Relaxed structures: W3O5S4

In W3O5S4, every S atom was replaced by Se or Te. Each began in the structure of W3O5S4, and the atoms and the lattice relaxed within its symmetry.

W3O5Se4 (Amm2), held on the lattice of W3O5S4, relaxed in rev-vdW-DF2 (VASP):
{"group": "Amm2", "cell": {"a": 3.761, "b": 7.574, "c": 17.606}, "sites": [["O", "2a", 0, 0, 0.2911], ["O", "2a", 0, 0, 0.7683], ["O", "2b", 0.5, 0, 0.489], ["O", "4d", 0, 0.1827, 0.5789], ["Se", "4d", 0, 0.2053, 0.912], ["Se", "4e", 0.5, 0.2163, 0.1944], ["W", "2a", 0, 0, 0.5186], ["W", "4d", 0, 0.25, 0.7811]]}
